Relaxed structures: Ba2Cu3O5

In Ba2Cu3O5, every Cu atom was replaced by Mn, Fe, Co or Ni. Each began in the structure of Ba2Cu3O5, and the atoms and the lattice relaxed within its symmetry.

Ba2Cu3O5 (Immm), relaxed in PBEsol (VASP):
{"group": "Immm", "cell": {"a": 3.742, "b": 3.966, "c": 18.176}, "sites": [["Ba", "4i", 0, 0, 0.3903], ["Cu", "2a", 0, 0, 0], ["Cu", "4i", 0, 0, 0.2201], ["O", "2d", 0, 0.5, 0], ["O", "4i", 0, 0, 0.1041], ["O", "4j", 0, 0.5, 0.2453]]}

Ba2Mn3O5 (Immm), spin-polarized, relaxed in PBEsol (VASP):
{"group": "Immm", "cell": {"a": 3.732, "b": 4.074, "c": 18.643}, "sites": [["Ba", "4i", 0, 0, 0.3962], ["Mn", "2a", 0, 0, 0], ["Mn", "4i", 0, 0, 0.2133], ["O", "2d", 0, 0.5, 0], ["O", "4i", 0, 0, 0.105], ["O", "4j", 0, 0.5, 0.2291]]}

Ba2Fe3O5 (Immm), spin-polarized, relaxed in PBEsol (VASP):
{"group": "Immm", "cell": {"a": 3.679, "b": 4.029, "c": 18.171}, "sites": [["Ba", "4i", 0, 0, 0.3946], ["Fe", "2a", 0, 0, 0], ["Fe", "4i", 0, 0, 0.2149], ["O", "2d", 0, 0.5, 0], ["O", "4i", 0, 0, 0.105], ["O", "4j", 0, 0.5, 0.2275]]}

Ba2Co3O5 (Immm), spin-polarized, relaxed in r2SCAN (VASP):
{"group": "Immm", "cell": {"a": 3.842, "b": 4.047, "c": 17.74}, "sites": [["Ba", "4i", 0, 0, 0.3911], ["Co", "2a", 0, 0, 0], ["Co", "4i", 0, 0, 0.2132], ["O", "2b", 0, 0.5, 0.5], ["O", "4i", 0, 0, 0.1058], ["O", "4j", 0, 0.5, 0.2421]]}

Ba2Ni3O5 (Immm), held on the lattice of Ba2Cu3O5, spin-polarized, relaxed in r2SCAN (VASP):
{"group": "Immm", "cell": {"a": 3.779, "b": 3.981, "c": 18.345}, "sites": [["Ba", "4i", 0, 0, 0.3929], ["Ni", "2a", 0, 0, 0], ["Ni", "4i", 0, 0, 0.217], ["O", "2d", 0, 0.5, 0], ["O", "4i", 0, 0, 0.1054], ["O", "4j", 0, 0.5, 0.2461]]}

Ba2Ni3O5 (Immm), held on the lattice of Ba2Cu3O5, spin-polarized, relaxed in PBEsol (VASP) (doubtful):
{"group": "Immm", "cell": {"a": 3.742, "b": 3.966, "c": 18.176}, "sites": [["Ba", "4i", 0, 0, 0.3927], ["Ni", "2a", 0, 0, 0], ["Ni", "4i", 0, 0, 0.2198], ["O", "2d", 0, 0.5, 0], ["O", "4i", 0, 0, 0.1052], ["O", "4j", 0, 0.5, 0.2483]]}
